Relaxed structures: Ga5B3N7As

In Ga5B3N7As, every As atom was replaced by P or Sb. Each began in the structure of Ga5B3N7As, and the atoms and the lattice relaxed within its symmetry.

Ga5B3N7P (P3m1), unstable to distortion according to a learned potential, relaxed in rVV10:
{"group": "P3m1", "cell": {"a": 2.952, "c": 23.148}, "sites": [["B", "1b", "1/3", "2/3", 0.2612], ["B", "1c", "2/3", "1/3", 0.1706], ["B", "1c", "2/3", "1/3", 0.588], ["Ga", "1b", "1/3", "2/3", 0.0627], ["Ga", "1b", "1/3", "2/3", 0.4802], ["Ga", "1b", "1/3", "2/3", 0.6896], ["Ga", "1c", "2/3", "1/3", 0.3616], ["Ga", "1c", "2/3", "1/3", 0.9422], ["N", "1b", "1/3", "2/3", 0.1477], ["N", "1b", "1/3", "2/3", 0.3264], ["N", "1b", "1/3", "2/3", 0.5648], ["N", "1c", "2/3", "1/3", 0.0276], ["N", "1c", "2/3", "1/3", 0.2372], ["N", "1c", "2/3", "1/3", 0.4446], ["N", "1c", "2/3", "1/3", 0.6532], ["P", "1b", "1/3", "2/3", 0.7924]]}

Ga5B3N7Sb (P3m1), relaxed in rVV10:
{"group": "P3m1", "cell": {"a": 2.999, "c": 23.522}, "sites": [["B", "1b", "1/3", "2/3", 0.2626], ["B", "1c", "2/3", "1/3", 0.1737], ["B", "1c", "2/3", "1/3", 0.5823], ["Ga", "1b", "1/3", "2/3", 0.0674], ["Ga", "1b", "1/3", "2/3", 0.4761], ["Ga", "1b", "1/3", "2/3", 0.6812], ["Ga", "1c", "2/3", "1/3", 0.3603], ["Ga", "1c", "2/3", "1/3", 0.9501], ["N", "1b", "1/3", "2/3", 0.1513], ["N", "1b", "1/3", "2/3", 0.3269], ["N", "1b", "1/3", "2/3", 0.5597], ["N", "1c", "2/3", "1/3", 0.0341], ["N", "1c", "2/3", "1/3", 0.2392], ["N", "1c", "2/3", "1/3", 0.4424], ["N", "1c", "2/3", "1/3", 0.6467], ["Sb", "1b", "1/3", "2/3", 0.7962]]}
